Relaxed structures: Ba2PdCuP2

One point defect at a time was put into Ba2PdCuP2: Pd vacancy; Ba vacancy; O interstitial. The perfect cell has 24 atoms. Its lattice was held, and the atoms relaxed.

A neutral Pd vacancy in Ba2PdCuP2 (P-6m2), 24-atom cell, relaxed in r2SCAN (VASP):
{"group": "P-6m2", "cell": {"a": 8.401, "c": 9.379}, "sites": [["Ba", "2h", "1/3", "2/3", 0.2557], ["Ba", "6n", 0.3294, 0.1647, 0.2437], ["Cu", "1f", "2/3", "1/3", 0.5], ["Cu", "3k", 0.1658, 0.3315, 0.5], ["P", "1b", 0, 0, 0.5], ["P", "1e", "2/3", "1/3", 0], ["P", "3j", 0.1773, 0.3547, 0], ["P", "3k", 0.5017, 0.0034, 0.5], ["Pd", "3j", 0.5, 0.0001, 0]]}

A neutral Pd vacancy in Ba2PdCuP2 (P-6m2), 24-atom cell, relaxed in PBEsol (VASP):
{"group": "P-6m2", "cell": {"a": 8.297, "c": 9.268}, "sites": [["Ba", "2h", "1/3", "2/3", 0.2547], ["Ba", "6n", 0.3289, 0.1644, 0.2435], ["Cu", "1f", "2/3", "1/3", 0.5], ["Cu", "3k", 0.1659, 0.3318, 0.5], ["P", "1b", 0, 0, 0.5], ["P", "1e", "2/3", "1/3", 0], ["P", "3j", 0.1762, 0.3524, 0], ["P", "3k", 0.5016, 0.0032, 0.5], ["Pd", "3j", 0.5004, 0.0008, 0]]}

A neutral Ba vacancy in Ba2PdCuP2 (P-6m2), 24-atom cell, relaxed in r2SCAN (VASP):
{"group": "P3m1", "cell": {"a": 8.401, "c": 9.379}, "sites": [["Ba", "1b", "1/3", "2/3", 0.7469], ["Ba", "3d", 0.3337, 0.1669, 0.7477], ["Ba", "3d", 0.3344, 0.1672, 0.2533], ["Cu", "1c", "2/3", "1/3", 0.5035], ["Cu", "3d", 0.1712, 0.3423, 0.4967], ["P", "1a", 0, 0, 0.4979], ["P", "1c", "2/3", "1/3", 0.0041], ["P", "3d", 0.1654, 0.3308, 0.9936], ["P", "3d", 0.5008, 0.0015, 0.5041], ["Pd", "1a", 0, 0, 0.0019], ["Pd", "3d", 0.0056, 0.5028, 0.0033]]}

A neutral Ba vacancy in Ba2PdCuP2 (P-6m2), 24-atom cell, relaxed in PBEsol (VASP):
{"group": "P3m1", "cell": {"a": 8.297, "c": 9.268}, "sites": [["Ba", "1a", 0, 0, 0.7466], ["Ba", "3d", 0.0004, 0.5002, 0.7477], ["Ba", "3d", 0.0012, 0.5006, 0.2533], ["Cu", "1b", "1/3", "2/3", 0.5032], ["Cu", "3d", 0.326, 0.163, 0.497], ["P", "1b", "1/3", "2/3", 0.0031], ["P", "1c", "2/3", "1/3", 0.498], ["P", "3d", 0.1672, 0.3345, 0.504], ["P", "3d", 0.3347, 0.1673, 0.9941], ["Pd", "1c", "2/3", "1/3", 0.0023], ["Pd", "3d", 0.1644, 0.3288, 0.0029]]}

A neutral O interstitial in Ba2PdCuP2 (P-6m2), 24-atom cell, relaxed in r2SCAN (VASP):
{"group": "P3m1", "cell": {"a": 8.401, "c": 9.379}, "sites": [["Ba", "1c", "2/3", "1/3", 0.2514], ["Ba", "1c", "2/3", "1/3", 0.7501], ["Ba", "3d", 0.1678, 0.3355, 0.7499], ["Ba", "3d", 0.1697, 0.3393, 0.2552], ["Cu", "1a", 0, 0, 0.505], ["Cu", "3d", 0.5009, 0.0017, 0.5049], ["O", "1a", 0, 0, 0.1913], ["P", "1a", 0, 0, 0.0152], ["P", "1b", "1/3", "2/3", 0.51], ["P", "3d", 0.0005, 0.5002, 0.0026], ["P", "3d", 0.3347, 0.1673, 0.5051], ["Pd", "1b", "1/3", "2/3", 0.9985], ["Pd", "3d", 0.3301, 0.1651, 0.9919]]}

A neutral O interstitial in Ba2PdCuP2 (P-6m2), 24-atom cell, relaxed in PBEsol (VASP):
{"group": "P3m1", "cell": {"a": 8.297, "c": 9.268}, "sites": [["Ba", "1c", "2/3", "1/3", 0.2513], ["Ba", "1c", "2/3", "1/3", 0.7498], ["Ba", "3d", 0.1675, 0.335, 0.75], ["Ba", "3d", 0.1702, 0.3404, 0.2545], ["Cu", "1a", 0, 0, 0.5039], ["Cu", "3d", 0.5007, 0.0013, 0.5045], ["O", "1a", 0, 0, 0.195], ["P", "1a", 0, 0, 0.0153], ["P", "1b", "1/3", "2/3", 0.511], ["P", "3d", 0.0002, 0.5001, 0.0028], ["P", "3d", 0.3345, 0.1672, 0.505], ["Pd", "1b", "1/3", "2/3", 0.9973], ["Pd", "3d", 0.3308, 0.1654, 0.992]]}
